Li3Cu5 (P3m1)

Li3Cu5 was derived from Li3Ag5 (P3m1; itself made from Ag by substitution) by replacing Ag by Cu.

Method
VASP relaxed the cell in PBE, with PBE PAW potentials (Li_sv, Cu), a 520 eV cutoff, Gaussian smearing of 0.1 eV. A copy was also relaxed with the machine-learned potential PET-OMat-S.

Computing times, on virtual CPUs of a shared server
Method | k-points | One run
PBE (VASP) | 14×14×2 | 6.8 min on 1 CPU
rSCAN (VASP) | 14×14×2 | 12 min on 4 CPUs
PET-OMat-S | n/a | under 1 s on 1 CPU
One run is the wall time to compute the 8-atom cell from scratch, at fixed geometry with those k-points, plus any analysis of its bands, orbitals and charges, which differs between methods.

The density of states is a broadened average over interpolated bands, and can be 20% or more from the value at the Fermi level itself.

Structure
data_Li3Cu5
_symmetry_space_group_name_H-M 'P3m1'
_symmetry_Int_Tables_number 156
_cell_length_a 2.622
_cell_length_b 2.622
_cell_length_c 17.367
_cell_angle_alpha 90
_cell_angle_beta 90
_cell_angle_gamma 120
loop_
_atom_site_label
_atom_site_fract_x
_atom_site_fract_y
_atom_site_fract_z
Li1 0.3333 0.6667 0.07
Li2 0.6667 0.3333 0.6739
Li3 0.3333 0.6667 0.8218
Cu1 0.6667 0.3333 0.1933
Cu2 0.3333 0.6667 0.3131
Cu3 0.6667 0.3333 0.4316
Cu4 0.3333 0.6667 0.5513
Cu5 0.6667 0.3333 0.9452

Properties
Formation energy (eV/atom): PBE gives 0.013, PET-OMat-S gives 0.010
Volume per atom (Å³): PBE gives 12.93, PET-OMat-S gives 12.63
Bulk modulus (GPa): PET-OMat-S gives 71
Density of states at E_F (states/eV per atom): PBE gives 0.34

It has no band gap in PBE, and the states at the Fermi level are mainly Cu d and Cu p.

Stability
At 0 K, PET-OMat-S finds no imaginary vibration at the zone centre.